Crystal record: La6ZnGeC2 (P4/mmm)

The starting structure is that of La3AlC (Pm-3m), with Al replaced by equal parts of Zn and Ge in one ordered arrangement.

How was it computed?
The geometry is from PBEsol (VASP, 520 eV cutoff) under symmetry constraints. Values from the machine-learned potential SevenNet-l3i5 follow a separate relaxation.

Computing times, on virtual CPUs of a shared server
Method | k-points | One run
PBEsol (VASP) | 6×6×3 | 2.6 min on 6 CPUs
SevenNet-l3i5 | n/a | under 1 s on 1 CPU
One run is the wall time to compute the 10-atom cell from scratch, at fixed geometry with those k-points, plus any analysis of its bands, orbitals and charges, which differs between methods.

A machine-learned potential finds that this structure, once disturbed, distorts and gains at least 44 meV per atom. The density of states is a broadened average over interpolated bands, and can be 20% or more from the value at the Fermi level itself. The formation energy's elemental references include diamond-cubic C.

Where are the atoms?
{"space_group": "P4/mmm (No. 123)", "abc_angstrom": [5.089, 5.089, 10.189], "angles": [90, 90, 90], "sites": [["C", "2h", 0.5, 0.5, 0.2485], ["Zn", "1b", 0, 0, 0.5], ["Ge", "1a", 0, 0, 0], ["La", "4i", 0, 0.5, 0.2476], ["La", "1c", 0.5, 0.5, 0], ["La", "1d", 0.5, 0.5, 0.5]]}

What does the calculation predict?
Method | Formation energy (eV/atom) | Volume per atom (Å³) | Density of states at E_F (states/eV per atom)
PBEsol | −0.199 | 26.39 | 0.97
SevenNet-l3i5 | −0.284 | 28.02 | n/a

It has no band gap in PBEsol. LDA in the program GPAW has no result, as it didn't converge within the allowed steps.

What is known of its stability?
At 0 K, SevenNet-l3i5 finds it unstable, with imaginary vibration at the zone centre (down to 72i cm⁻¹).